Tb5NiSb9 (P4/n)

The starting structure is that of Zr5NiSb9 (P4/n), with Zr replaced by Tb.

VASP relaxed the atoms and the lattice in PBE, with PBE PAW potentials (Ni_pv, Sb, Tb_3), a 520 eV cutoff, Gaussian smearing of 0.1 eV and 3×3×3 k-points along the computed cell's own vectors. The spins are collinear and spin–orbit coupling is left out, so no moment has an orbital part. An atom's moment is the part within a sphere round it, so the atoms' moments needn't add up to the cell's.

Computing times, on virtual CPUs of a shared Intel Xeon server
Method | k-points | Work | Runs | Total CPU time
PBE (VASP) | 3×3×3 | 1 cell of 30 atoms, relaxed | 7 | 3.2 h
A total includes any relaxation, mostly from another method's geometry, and further runs for band edges, spin states, other properties or references, whose cells and meshes can differ.

A machine-learned potential finds that the relaxed structure, once disturbed, distorts and gains about 54 meV per atom or more. The 4f electrons of Tb are frozen in the core, as in Tb³⁺, so no computed moment includes theirs. By Hund's rules the free ion has 9 μB, from spin and orbit together, and a crystal's field can lower that. The PBE formation energy is against the pure elements, each relaxed by the same method, and has no fitted corrections. In a test on known compounds, such values lay typically 0.05 eV per atom from measured enthalpies, and over 0.18 in one case of ten. It doesn't show whether the crystal is stable against other compounds.

The crystal is tetragonal (P4/n). Its 30-atom cell in POSCAR format:
Tb5NiSb9
1.0
9.1557 0 0
0 9.1557 0
0 0 9.5747
Ni Sb Tb
2 18 10
Direct
0.5 0.5 0
0 0 0
0.769 0.5875 0.9997
0.231 0.4125 0.9997
0.269 0.0875 0.0003
0.731 0.9125 0.0003
0.4125 0.769 0.0003
0.5875 0.231 0.0003
0.9125 0.269 0.9997
0.0875 0.731 0.9997
0 0.5 0.4064
0.5 0 0.5936
0.1972 0.9043 0.393
0.8028 0.0957 0.393
0.6972 0.4043 0.607
0.3028 0.5957 0.607
0.0957 0.1972 0.607
0.9043 0.8028 0.607
0.5957 0.6972 0.393
0.4043 0.3028 0.393
0.5 0 0.2541
0 0.5 0.7459
0.294 0.6032 0.2657
0.706 0.3968 0.2657
0.794 0.1032 0.7343
0.206 0.8968 0.7343
0.3968 0.294 0.7343
0.6032 0.706 0.7343
0.8968 0.794 0.2657
0.1032 0.206 0.2657

Spin moments in μB, without the 4f electrons of Tb, in the same order of atoms:
PBE: 0.00 0.00 0.00 0.00 0.00 0.00 0.00 0.00 0.00 0.00 0.00 0.00 0.00 0.00 0.00 0.00 0.00 0.00 0.00 0.00 0.00 0.00 0.00 0.00 0.00 0.00 0.00 0.00 0.00 0.00

Net spin moment of the 30-atom cell, without the 4f electrons of Tb: PBE gives 0.00 μB
Formation energy: PBE gives −0.660 eV/atom
Volume: PBE gives 26.75 Å³ per atom

In PBE the state given has no atom with a moment of 0.1 μB or more, and no gap or one of under 0.1 eV. Its spins started with sizes of 1.5 μB on Ni. The crystal was first relaxed from a start with parallel spins, and one other pattern of signs was then tried at that geometry. That ended with much the same moments as the first. An order that wasn't tried may lie lower. The relaxation kept the symmetry of the atoms and their starting spins. Any distortions of under 0.02 Å were then averaged out.